Monoclinic FeCoSn3Si from first principles

FeCoSn3Si was built from FeCoSn4 (I422) by replacing 25% of the Sn by Si in an ordered pattern.

How was it computed?
PBEsol: plane-wave DFT (our DFT code), gave the structure
PET-OMat-S: machine-learned potential, relaxed for itself

Computing times, on virtual CPUs of a shared AMD EPYC server
Method | k-points | One run
PBEsol (our DFT code) | 10×10×10 | 2.9 min on 2 CPUs
PET-OMat-S | n/a | under 1 s on 1 CPU
One run is the wall time to compute the 6-atom cell from scratch, at fixed geometry with those k-points, plus any analysis of its bands, orbitals and charges, which differs between methods.

The density of states is a broadened average over interpolated bands, and can be 20% or more from the value at the Fermi level itself. Bulk FeCoSn3Si was computed with parallel spins. At its relaxed geometry under PBEsol, one antiparallel start ends within 15 meV per magnetic atom, so the true order is left open.

Where are the atoms?
Monoclinic, C2 (No. 5), with a = 5.266 Å, b = 8.743 Å, c = 5.002 Å, β = 121.3°
Fe 2a (0, 0.005, 0)
Co 2a (0, 0.506, 0)
Si 2b (0, 0.078, 1/2)
Sn 4c (0.334, 0.251, 0.169), 2b (0, 0.409, 1/2)

What does the calculation predict?
Property | PBEsol | PET-OMat-S
Formation energy (eV/atom) | −0.055 | 0.039
Spin moment per atom (μB) | 0.10 | n/a
Volume per atom (Å³) | 16.40 | 17.07
Bulk modulus (GPa) | 120 | 104
Density of states within 0.4 eV of E_F (states/eV per atom) | 0.75 | n/a
Shear modulus (GPa) | 66 | 56
Debye temperature from elasticity (K) | 366 | 339

It has no band gap in PBEsol, and the states at the Fermi level are mainly Fe d and Co d. r2SCAN-L in the program VASP has no result, as it failed a test of convergence. r2SCAN in our DFT code has no result, as its electronic state failed the program's own checks.

What is known of its stability?
At 0 K, PBEsol finds no imaginary vibration at the zone centre, though PET-OMat-S finds it unstable, with imaginary vibration in a supercell of 48 atoms (down to 65i cm⁻¹). Its PBEsol energy of mixing from FeCoSn4 and FeCoSi4 in the I422 structure is +116 meV/atom.